Computed properties of ScPb2TaO6 (P4/mmm)

ScPb2TaO6 was modelled from ScPb2NbO6 (P4/mmm; itself made from PbTiO3 by substitution) by replacing Nb by Ta.

Method
Structure relaxed by PBEsol in the program GPAW. Also run on that structure: the hybrid HSE06 (VASP) and LAK (VASP). Relaxed separately: the machine-learned potential MACE-MPA-0+D3(BJ).

Computing times, on virtual CPUs of a shared server
Method | k-points | One run
PBEsol (GPAW) | 6×6×3 | 3.3 min on 2 CPUs
LAK (VASP) | 6×6×3 | not given
HSE06 (VASP) | 3×3×2 | not given
MACE-MPA-0+D3(BJ) | n/a | under 1 s on 1 CPU
One run is the wall time to compute the 10-atom cell from scratch, at fixed geometry with those k-points, plus any analysis of its bands, orbitals and charges, which differs between methods.

A machine-learned potential finds that this structure, once disturbed, distorts and gains at least 26 meV per atom. Spin-orbit coupling is left out of the properties listed below, though the crystal holds Pb.

Properties
Property | PBEsol | HSE06 | MACE-MPA-0+D3(BJ) | LAK
Band gap (eV) | 1.94 | 3.12 | n/a | 2.68
Formation energy (eV/atom) | −2.370 | n/a | −2.543 | n/a
Volume per atom (Å³) | 13.29 | n/a | 13.61 | n/a

In PBEsol the gap is nearly direct; the valence edge is mainly O p and Pb s; the conduction edge is mainly Ta d.

Stability
At 0 K, MACE-MPA-0+D3(BJ) finds it unstable, with imaginary vibration at the zone centre (down to 129i cm⁻¹).

Structure
{"space_group": "P4/mmm (No. 123)", "abc_angstrom": [4.038, 4.038, 8.155], "angles": [90, 90, 90], "sites": [["O", "2f", 0, 0.5, 0], ["O", "2h", 0.5, 0.5, 0.2407], ["O", "2e", 0, 0.5, 0.5], ["Sc", "1d", 0.5, 0.5, 0.5], ["Ta", "1c", 0.5, 0.5, 0], ["Pb", "2g", 0, 0, 0.2809]]}

Sc has 6 O at 2.02 to 2.11 Å; Ta has 6 O at 1.96 to 2.02 Å.